Relaxed structures: CuMgS2

Films of CuMgS2 with (100) faces were cut to different thicknesses. Each has the bulk's composition, and bare surfaces. Indices refer to the conventional cell of the ordered crystal (C2/m). The in-plane lattice was held at the bulk's, and all atoms relaxed.

The (100) surface of CuMgS2 (C2/m), 6.7 Å film, relaxed in PBEsol (VASP):
8
Lattice="5.9738 0 0 0 3.4011 0 0 0 18.1627" pbc="T T F"
S 4.219 0.85 6.441
Cu 5.526 2.551 7.268
Mg 2.766 2.551 7.628
S 0.869 0.85 8.07
S 3.312 2.551 10.092
Mg 1.416 0.85 10.535
Cu 4.63 0.85 10.895
S 5.937 2.551 11.722

The (100) surface of CuMgS2 (C2/m), 10.0 Å film, relaxed in PBEsol (VASP):
12
Lattice="5.9738 0 0 0 3.4011 0 0 0 21.4891" pbc="T T F"
S 4.161 0.85 6.442
Cu 5.415 2.551 7.379
Mg 2.605 2.551 7.525
S 0.757 0.85 8.208
S 3.35 2.551 9.888
Mg 1.643 0.85 10.745
Cu 4.63 0.85 10.745
S 5.91 2.551 11.601
S 2.528 0.85 13.281
Mg 0.681 2.551 13.964
Cu 3.844 2.551 14.11
S 5.098 0.85 15.047

The (100) surface of CuMgS2 (C2/m), 13.3 Å film, relaxed in PBEsol (VASP):
16
Lattice="5.9738 0 0 0 3.4011 0 0 0 24.8154" pbc="T T F"
S 4.19 0.85 6.442
Cu 5.445 2.551 7.374
Mg 2.65 2.551 7.541
S 0.789 0.85 8.191
S 3.354 2.551 9.916
Mg 1.571 0.85 10.691
Cu 4.578 0.85 10.868
S 5.876 2.551 11.705
S 2.487 0.85 13.111
Cu 3.785 2.551 13.948
Mg 0.819 2.551 14.124
S 5.01 0.85 14.9
S 1.6 2.551 16.625
Mg 5.713 0.85 17.275
Cu 2.919 0.85 17.441
S 4.174 2.551 18.373
